Relaxed structures: Au5AgSb

In Au5AgSb, a fraction x of the Ag atoms was replaced by Zn. Every composition used one cell of 14 atoms with 2 of these sites, and the atoms and the lattice relaxed.

Au10ZnAgSb2 (I4/mmm), relaxed in PBEsol (VASP):
{"group": "I4/mmm", "cell": {"a": 5.702, "c": 16.285}, "sites": [["Ag", "2b", 0, 0, 0.5], ["Au", "4c", 0, 0.5, 0], ["Au", "16m", 0.2483, 0.2483, 0.1256], ["Sb", "4e", 0, 0, 0.2504], ["Zn", "2a", 0, 0, 0]]}

Au5ZnSb (P4/mmm), relaxed in r2SCAN (VASP):
{"group": "P4/mmm", "cell": {"a": 4.048, "c": 8.223}, "sites": [["Au", "1c", 0.5, 0.5, 0], ["Au", "4i", 0, 0.5, 0.2487], ["Sb", "1b", 0, 0, 0.5], ["Zn", "1a", 0, 0, 0]]}

Au5ZnSb (P4/mmm), relaxed in PBEsol (VASP):
{"group": "P4/mmm", "cell": {"a": 3.969, "c": 8.319}, "sites": [["Au", "1c", 0.5, 0.5, 0], ["Au", "4i", 0, 0.5, 0.2483], ["Sb", "1b", 0, 0, 0.5], ["Zn", "1a", 0, 0, 0]]}
